Crystal record: AlInSe2 (P4/mmm)

This crystal was built from InSe (Fm-3m) by making a 1 + 1 superlattice of In and Al (110) planes.

Structure relaxed by r2SCAN in our DFT code. Also run on that structure: RPA@r2SCAN (VASP). Relaxed separately: PBEsol (our DFT code) and the machine-learned potential MACE-MPA-0.

Computing times, on virtual CPUs of a shared AMD EPYC server
Method | k-points | One run
r2SCAN (our DFT code) | 9×9×6 | 24 s on 1 CPU
r2SCAN (VASP) | 9×9×6 | not given
PBEsol (our DFT code) | 9×9×6 | 14 s on 1 CPU
rSCAN (GPAW) | 9×9×6 | not given
MS-B86bl (VASP) | 9×9×6 | not given
HSE06 (our DFT code) | 9×9×6 | 30 s on 4 CPUs
RPA@r2SCAN (VASP) | n/a | not given
MACE-MPA-0 | n/a | under 1 s on 1 CPU
One run is the wall time to compute the 4-atom cell from scratch, at fixed geometry with those k-points, plus any analysis of its bands, orbitals and charges, which differs between methods. The RPA's time for a cell covers about twenty starts of its program, on the primitive cell and several k-meshes, which count as one run.

A machine-learned potential finds that this structure, once disturbed, distorts and gains at least 13 meV per atom. r2SCAN: This metal's shear constants change too much with the k-mesh or smearing to give. The RPA's numerical error is about 5 meV per atom in a crystal with a clear gap and 15 in one without, or at times three times that, so it doesn't resolve smaller differences. The density of states is a broadened average over interpolated bands, and can be 20% or more from the value at the Fermi level itself.

The crystal is tetragonal, P4/mmm (No. 123), with a = 4.027 Å, c = 5.654 Å. Its sites are Se 1b (0, 0, 1/2), 1c (1/2, 1/2, 0); Al 1a (0, 0, 0); In 1d (1/2, 1/2, 1/2).

Property | r2SCAN | PBEsol | RPA@r2SCAN | MACE-MPA-0
Formation energy (eV/atom) | −0.442 | −0.398 | −0.465 | −0.389
Volume per atom (Å³) | 22.93 | 22.34 | n/a | 23.45
Bulk modulus (GPa) | 62 | 65 | n/a | 45
Density of states within 0.4 eV of E_F (states/eV per atom) | 0.41 | 0.44 | n/a | n/a

It has no band gap in r2SCAN. It has none in HSE06 either.

At 0 K, PBEsol finds no imaginary vibration at the zone centre, though the hybrid HSE06 in our DFT code finds it unstable, with imaginary vibration at the zone centre (down to 55i cm⁻¹).